Crystal record: Ag5Ge (C2/m)

This crystal was modelled from Cu5Ge (C2/m) by replacing Cu by Ag.

We optimised the atoms and lattice with plane-wave r2SCAN in our DFT code, keeping the symmetry. For comparison we relaxed it with PBEsol (our DFT code), the machine-learned potential PET-OMat-S and BEEF-vdW (VASP).

Computing times, on virtual CPUs of a shared AMD EPYC server
Method | k-points | One run
r2SCAN (our DFT code) | 11×11×7 | 1.8 min on 1 CPU
PBEsol (our DFT code) | 11×11×7 | 58 s on 1 CPU
BEEF-vdW (VASP) | 11×11×7 | not given
r2SCAN+SOC (our DFT code) | 11×11×7 | 93 s on 4 CPUs
HISS (our DFT code) | 9×9×6 | 49 s on 8 CPUs
HSE06 (our DFT code) | 9×9×6 | 41 s on 8 CPUs
PET-OMat-S | n/a | under 1 s on 1 CPU
One run is the wall time to compute the 6-atom cell from scratch, at fixed geometry with those k-points, plus any analysis of its bands, orbitals and charges, which differs between methods.

BEEF-vdW is a GGA with nonlocal correlation for dispersion forces, fitted with surface chemistry in mind. The density of states is a broadened average over interpolated bands, and can be 20% or more from the value at the Fermi level itself.

{"space_group": "C2/m (No. 12)", "abc_angstrom": [9.203, 4.225, 5.772], "angles": [90, 111.97, 90], "sites": [["Ag", "2a", 0, 0, 0], ["Ag", "4i", 0.3244, 0, 0.6702], ["Ag", "4i", 0.3417, 0, 0.1739], ["Ge", "2c", 0, 0, 0.5]]}

Formation energy (eV/atom): r2SCAN gives 0.095, PBEsol gives 0.044, PET-OMat-S gives 0.049, BEEF-vdW gives 0.073
Volume per atom (Å³): r2SCAN gives 17.34, PBEsol gives 16.74, PET-OMat-S gives 17.85, BEEF-vdW gives 18.60
Bulk modulus (GPa): PBEsol gives 112, PET-OMat-S gives 82
Density of states at E_F (states/eV per atom): r2SCAN gives 0.29, PBEsol gives 0.30, BEEF-vdW gives 0.32
Highest phonon at Γ (cm⁻¹): r2SCAN gives 156, PBEsol gives 168, PET-OMat-S gives 155

It has no band gap in r2SCAN. It has none in HISS or HSE06 either.

At 0 K, r2SCAN finds no imaginary vibration at the zone centre. In r2SCAN it is unstable against its elements.